Relaxed structures: La3CoBi

In La3CoBi, one Co atom in 7 was replaced by Al or Ru. All runs used one cell of 35 atoms, in which the atoms and the lattice relaxed.

La3CoBi (R-3m), relaxed in r2SCAN+rVV10:
{"group": "R-3m", "cell": {"a": 7.47, "c": 9.142}, "sites": [["Bi", "3b", 0, 0, 0.5], ["Co", "3a", 0, 0, 0], ["La", "9d", 0, 0.5, 0.5]]}

La3CoBi (R-3m), relaxed in HSE06:
{"group": "R-3m", "cell": {"a": 7.508, "c": 9.187}, "sites": [["Bi", "3b", 0, 0, 0.5], ["Co", "3a", 0, 0, 0], ["La", "9d", 0, 0.5, 0.5]]}

Al substituting for Co in La3CoBi (R-3m), 1 in 7, relaxed in r2SCAN:
{"group": "R-3", "cell": {"a": 20.161, "c": 9.417}, "sites": [["Al", "3b", 0, 0, 0.5], ["Bi", "3a", 0, 0, 0], ["Bi", "18f", 0.0471, 0.2346, 0.6745], ["Co", "18f", 0.0525, 0.2511, 0.1723], ["La", "9e", 0, 0.5, 0], ["La", "18f", 0.0216, 0.6237, 0.3049], ["La", "18f", 0.0296, 0.1255, 0.3097], ["La", "18f", 0.0805, 0.8495, 0.9827]]}

Al substituting for Co in La3CoBi (R-3m), 1 in 7, relaxed in PBEsol:
{"group": "R-3", "cell": {"a": 19.844, "c": 9.219}, "sites": [["Al", "3a", 0, 0, 0], ["Bi", "3b", 0, 0, 0.5], ["Bi", "18f", 0.0475, 0.8135, 0.1694], ["Co", "18f", 0.0504, 0.8006, 0.6645], ["La", "9d", 0, 0.5, 0.5], ["La", "18f", 0.0239, 0.3999, 0.8183], ["La", "18f", 0.0299, 0.9048, 0.8117], ["La", "18f", 0.079, 0.228, 0.4874]]}

Al substituting for Co in La3CoBi (R-3m), 1 in 7, relaxed in r2SCAN+rVV10:
{"group": "R-3", "cell": {"a": 20.031, "c": 9.338}, "sites": [["Al", "3b", 0, 0, 0.5], ["Bi", "3a", 0, 0, 0], ["Bi", "18f", 0.047, 0.2342, 0.674], ["Co", "18f", 0.0521, 0.2508, 0.1716], ["La", "9e", 0, 0.5, 0], ["La", "18f", 0.0216, 0.6239, 0.3083], ["La", "18f", 0.028, 0.1248, 0.3101], ["La", "18f", 0.0799, 0.8496, 0.9848]]}

Al substituting for Co in La3CoBi (R-3m), 1 in 7, relaxed in HSE06:
{"group": "R-3", "cell": {"a": 20.163, "c": 9.438}, "sites": [["Al", "3a", 0, 0, 0], ["Bi", "3b", 0, 0, 0.5], ["Bi", "18f", 0.0477, 0.8123, 0.1744], ["Co", "18f", 0.053, 0.8007, 0.6698], ["La", "9d", 0, 0.5, 0.5], ["La", "18f", 0.0219, 0.3991, 0.7995], ["La", "18f", 0.0351, 0.9066, 0.8134], ["La", "18f", 0.0806, 0.2309, 0.4789]]}

Ru substituting for Co in La3CoBi (R-3m), 1 in 7, relaxed in r2SCAN:
{"group": "R-3", "cell": {"a": 19.967, "c": 9.239}, "sites": [["Bi", "3a", 0, 0, 0], ["Bi", "18f", 0.0481, 0.238, 0.6693], ["Co", "18f", 0.0485, 0.2418, 0.1675], ["La", "9e", 0, 0.5, 0], ["La", "18f", 0.0229, 0.62, 0.3254], ["La", "18f", 0.0256, 0.1215, 0.328], ["La", "18f", 0.0724, 0.8544, 0.9946], ["Ru", "3b", 0, 0, 0.5]]}

Ru substituting for Co in La3CoBi (R-3m), 1 in 7, relaxed in PBEsol:
{"group": "R-3", "cell": {"a": 19.684, "c": 9.099}, "sites": [["Bi", "3a", 0, 0, 0], ["Bi", "18f", 0.0478, 0.2381, 0.6675], ["Co", "18f", 0.048, 0.2407, 0.1645], ["La", "9e", 0, 0.5, 0], ["La", "18f", 0.0233, 0.6201, 0.3318], ["La", "18f", 0.024, 0.1211, 0.3288], ["La", "18f", 0.0722, 0.8557, 0.9987], ["Ru", "3b", 0, 0, 0.5]]}

Ru substituting for Co in La3CoBi (R-3m), 1 in 7, relaxed in r2SCAN+rVV10:
{"group": "R-3", "cell": {"a": 19.841, "c": 9.177}, "sites": [["Bi", "3a", 0, 0, 0], ["Bi", "18f", 0.0481, 0.2379, 0.6689], ["Co", "18f", 0.0486, 0.2417, 0.1677], ["La", "9e", 0, 0.5, 0], ["La", "18f", 0.0232, 0.6203, 0.327], ["La", "18f", 0.0252, 0.1214, 0.3281], ["La", "18f", 0.0726, 0.8548, 0.9958], ["Ru", "3b", 0, 0, 0.5]]}

Ru substituting for Co in La3CoBi (R-3m), 1 in 7, relaxed in HSE06:
{"group": "R-3", "cell": {"a": 19.938, "c": 9.234}, "sites": [["Bi", "3b", 0, 0, 0.5], ["Bi", "18f", 0.0483, 0.81, 0.1703], ["Co", "18f", 0.0484, 0.8066, 0.6661], ["La", "9d", 0, 0.5, 0.5], ["La", "18f", 0.0226, 0.403, 0.8203], ["La", "18f", 0.0274, 0.9057, 0.8268], ["La", "18f", 0.072, 0.2188, 0.4909], ["Ru", "3a", 0, 0, 0]]}
